Relaxed structures: Si8C7Ge

The amount of P in Si8C7Ge was varied, by putting it in place of one Si atom (site 8 of 8) in cells of 64, 32 and 16 atoms. In each cell the atoms and the lattice relaxed.

P substituting for Si (site 8 of 8) in Si8C7Ge (Pm), 3.12% P, relaxed in PBE:
64
Lattice="0.3862 -6.3039 7.6412 -0.3862 -6.3039 -7.6412 7.6566 6.3039 -0.0017" pbc="T T T"
Si 4.722 -1.572 -6.371
C 6.432 -1.574 -5.504
C 3.487 -4.717 -4.854
C 3.462 -1.532 -4.857
Si 2.398 -6.304 -4.803
Si 2.383 -3.154 -4.808
Si 6.774 -3.148 -4.436
Si 6.78 0 -4.435
C 0.915 -6.304 -3.57
C 0.913 -3.155 -3.57
Si 4.4 -4.726 -3.225
Si 4.398 -1.56 -3.213
C 5.456 -3.141 -3.033
C 5.47 0 -3.02
Si 1.157 -7.875 -2.487
Si 1.157 -4.733 -2.487
Si 1.169 -1.589 -2.491
C 3.036 -7.877 -1.885
C 3.036 -4.731 -1.885
C 3.037 -1.575 -1.887
Si 6.312 -3.147 -1.329
Si 6.313 0 -1.314
Si 6.312 3.147 -1.329
C 7.361 -4.731 -1.206
C 7.368 -1.572 -1.179
C 7.368 1.572 -1.179
C 7.361 4.731 -1.206
Si 3.378 -6.304 -0.875
Si 3.373 -3.153 -0.876
Si 3.368 0 -0.868
C 5.016 -6.304 0.123
C 5.012 -3.154 0.127
C 5.01 0 0.136
C 5.012 3.154 0.127
Si 0.262 -11.038 0.6
Si 0.273 -7.898 0.621
Si 0.273 -4.71 0.621
Si 0.262 -1.57 0.6
Ge 1.848 -9.471 0.786
Ge 1.842 -6.304 0.794
Ge 1.848 -3.137 0.786
Ge 1.842 0 0.794
Si 5.108 -4.732 1.271
Si 5.102 -1.58 1.284
Si 5.102 1.58 1.284
C 6.819 -4.73 2.137
C 6.824 -1.581 2.139
C 6.824 1.581 2.139
P 2.793 -6.304 2.826
C 3.849 -4.772 2.784
Si 2.769 -3.15 2.833
C 3.874 -1.587 2.787
Si 7.16 -3.156 3.205
Si 7.153 0 3.184
C 1.348 -6.304 4.033
C 1.299 -3.149 4.071
Si 4.784 -4.744 4.428
Si 4.786 -1.578 4.416
C 5.842 -3.163 4.609
C 5.855 0 4.607
Si 1.555 -4.715 5.15
C 3.424 -4.728 5.754
Si 6.699 0 6.305
Si 3.759 -3.151 6.765

P substituting for Si (site 8 of 8) in Si8C7Ge (Pm), 6.25% P, relaxed in PBE:
32
Lattice="0 -6.3067 0 -0.3739 0 -7.6272 7.6564 3.1534 -0.014" pbc="T T T"
C 4.639 -3.153 -7.529
C 4.644 0 -7.508
Si -0.104 -4.75 -7.011
Si -0.104 -1.557 -7.011
Ge 1.462 -3.153 -6.856
Ge 1.513 0 -6.781
Si 4.728 -1.59 -6.369
Si 4.728 1.59 -6.369
C 6.439 -1.575 -5.508
C 6.439 1.575 -5.508
C 3.486 -4.729 -4.868
C 3.486 -1.578 -4.868
Si 2.39 -3.153 -4.816
P 2.452 0 -4.723
Si 6.748 -3.153 -4.452
Si 6.785 0 -4.443
C 0.923 -3.153 -3.57
C 0.925 0 -3.593
Si 4.394 -1.561 -3.22
Si 4.394 1.561 -3.22
C 5.444 -3.153 -3.045
C 5.474 0 -3.03
Si 1.165 -4.726 -2.49
Si 1.165 -1.581 -2.49
C 3.032 -4.736 -1.888
C 3.032 -1.571 -1.888
Si 6.305 -3.153 -1.351
Si 6.324 0 -1.33
C 7.372 -1.591 -1.202
C 7.372 1.591 -1.202
Si 3.371 -3.153 -0.887
Si 3.377 0 -0.873

P substituting for Si (site 8 of 8) in Si8C7Ge (Pm), 12.5% P, relaxed in PBE:
16
Lattice="0 -3.1998 0 0.3642 0 7.5718 -7.6006 0 0.0208" pbc="T T T"
C -2.619 0 0.131
Si -7.317 -1.6 0.643
Ge -5.757 0 0.842
Si -2.55 -1.6 1.261
C -0.848 -1.6 2.124
C -3.82 -1.6 2.755
P -4.794 0 2.865
Si -0.524 0 3.16
C -6.289 0 4.019
Si -2.884 -1.6 4.391
C -1.828 0 4.564
Si -6.062 -1.6 5.106
C -4.224 -1.6 5.73
Si -0.96 0 6.253
C 0.09 -1.6 6.383
Si -3.888 0 6.717
